Relaxed structures: MgV2O6

In MgV2O6, every Mg atom was replaced by Cu or Hg. Each began in the structure of MgV2O6, and the atoms and the lattice relaxed within its symmetry.

CuV2O6 (C2/m), spin-polarized, unstable to distortion according to a learned potential, relaxed in r2SCAN (doubtful: the cells may differ in a second way, such as a distortion that only some of them made, so their differences needn't come from the stated change):
{"group": "C2/m", "cell": {"a": 9.197, "b": 3.502, "c": 6.508, "beta": 109.03}, "sites": [["Cu", "2a", 0, 0, 0], ["O", "4i", 0.0371, 0, 0.7337], ["O", "4i", 0.1536, 0.5, 0.1081], ["O", "4i", 0.1966, 0.5, 0.5721], ["V", "4i", 0.1985, 0, 0.6646]]}

CuV2O6 (C2/m), spin-polarized, unstable to distortion according to a learned potential, relaxed in PBEsol (doubtful: the cells may differ in a second way, such as a distortion that only some of them made, so their differences needn't come from the stated change):
{"group": "C2/m", "cell": {"a": 9.176, "b": 3.499, "c": 6.441, "beta": 110.05}, "sites": [["Cu", "2a", 0, 0, 0], ["O", "4i", 0.0331, 0, 0.73], ["O", "4i", 0.1536, 0.5, 0.1064], ["O", "4i", 0.1949, 0.5, 0.5699], ["V", "4i", 0.1954, 0, 0.6606]]}

HgV2O6 (C2/m), relaxed in PBEsol:
{"group": "C2/m", "cell": {"a": 10.213, "b": 3.623, "c": 6.92, "beta": 98.62}, "sites": [["Hg", "2a", 0, 0, 0], ["O", "4i", 0.0659, 0, 0.737], ["O", "4i", 0.1689, 0.5, 0.1387], ["O", "4i", 0.2239, 0.5, 0.5912], ["V", "4i", 0.2185, 0, 0.6686]]}

HgV2O6 (C2/m), relaxed in r2SCAN+rVV10:
{"group": "C2/m", "cell": {"a": 9.485, "b": 3.594, "c": 6.675, "beta": 107.98}, "sites": [["Hg", "2a", 0, 0, 0], ["O", "4i", 0.0175, 0, 0.6964], ["O", "4i", 0.1917, 0.5, 0.1327], ["O", "4i", 0.1919, 0.5, 0.5615], ["V", "4i", 0.1826, 0, 0.6376]]}

HgV2O6 (C2/m), relaxed in HSE06:
{"group": "C2/m", "cell": {"a": 10.641, "b": 3.637, "c": 7.011, "beta": 95.41}, "sites": [["Hg", "2a", 0, 0, 0], ["O", "4i", 0.0811, 0, 0.7521], ["O", "4i", 0.1674, 0.5, 0.1562], ["O", "4i", 0.228, 0.5, 0.5931], ["V", "4i", 0.2244, 0, 0.6698]]}
